Relaxed structures: LaYNb2O8

In LaYNb2O8, one Nb atom in 4 (site 2 of 2) was replaced by Ti or Mo. All runs used one cell of 24 atoms, in which the atoms and the lattice relaxed.

LaYNb2O8 (C2), relaxed in LDA:
{"group": "C2", "cell": {"a": 7.038, "b": 11.012, "c": 5.063, "beta": 130.4}, "sites": [["La", "2a", 0, 0.3687, 0], ["Nb", "2a", 0, 0.8995, 0], ["Nb", "2b", 0, 0.1014, 0.5], ["O", "4c", 0.1418, 0.7889, 0.8957], ["O", "4c", 0.1656, 0.2062, 0.4266], ["O", "4c", 0.2359, 0.0331, 0.9588], ["O", "4c", 0.2411, 0.9718, 0.4502], ["Y", "2b", 0, 0.6303, 0.5]]}

Ti substituting for Nb (site 2 of 2) in LaYNb2O8 (C2), 1 in 4, spin-polarized, relaxed in LDA:
24
Lattice="-0.2459 -5.4912 -3.8485 -0.2459 5.4912 -3.8485 7.0095 0 0.014" pbc="T T T"
O 6.288 2.274 -6.052
O -0.284 -0.29 -5.959
Nb 4.888 1.113 -5.762
Y 1.384 1.414 -5.769
O 3.051 -0.29 -5.58
O 3.489 2.274 -5.473
O 4.579 -2.3 -4.256
O 1.072 3.169 -4.278
O 1.495 -5.147 -4.018
O 5.04 0.369 -3.995
La -0.229 -1.451 -3.872
Nb -0.236 4.429 -3.885
Nb 3.249 -1.062 -3.805
La 3.242 4.04 -3.818
O 4.983 -5.122 -3.681
O 1.518 0.344 -3.672
O 1.941 -2.322 -3.412
O 5.443 3.191 -3.42
O 3.005 2.228 -2.206
O 3.535 -0.326 -2.078
Ti 1.629 1.104 -1.921
Y 5.134 1.441 -1.914
O 6.734 -0.326 -1.75
O 0.254 2.228 -1.636

Mo substituting for Nb (site 2 of 2) in LaYNb2O8 (C2), 1 in 4, spin-polarized, relaxed in LDA:
24
Lattice="-0.238 -5.5065 -3.8499 -0.238 5.5065 -3.8499 7.0314 0 -0.0018" pbc="T T T"
O 6.319 2.278 -6.066
O -0.238 -0.299 -5.977
Nb 4.916 1.121 -5.776
Y 1.401 1.462 -5.775
O 3.04 -0.299 -5.574
O 3.514 2.278 -5.486
O 4.616 -2.33 -4.265
O 1.095 3.2 -4.274
O 1.548 -5.116 -4.028
O 5.079 0.356 -4.018
La -0.227 -1.455 -3.867
Nb 6.781 4.403 -3.858
Nb 3.29 -1.103 -3.844
La 3.266 4.051 -3.833
O 4.992 -5.151 -3.684
O 1.491 0.391 -3.673
O 1.945 -2.306 -3.427
O 5.455 3.176 -3.438
O 3.021 2.243 -2.226
O 3.512 -0.308 -2.11
Mo 1.639 1.067 -1.925
Y 5.155 1.422 -1.926
O 6.797 -0.308 -1.742
O 0.257 2.243 -1.625
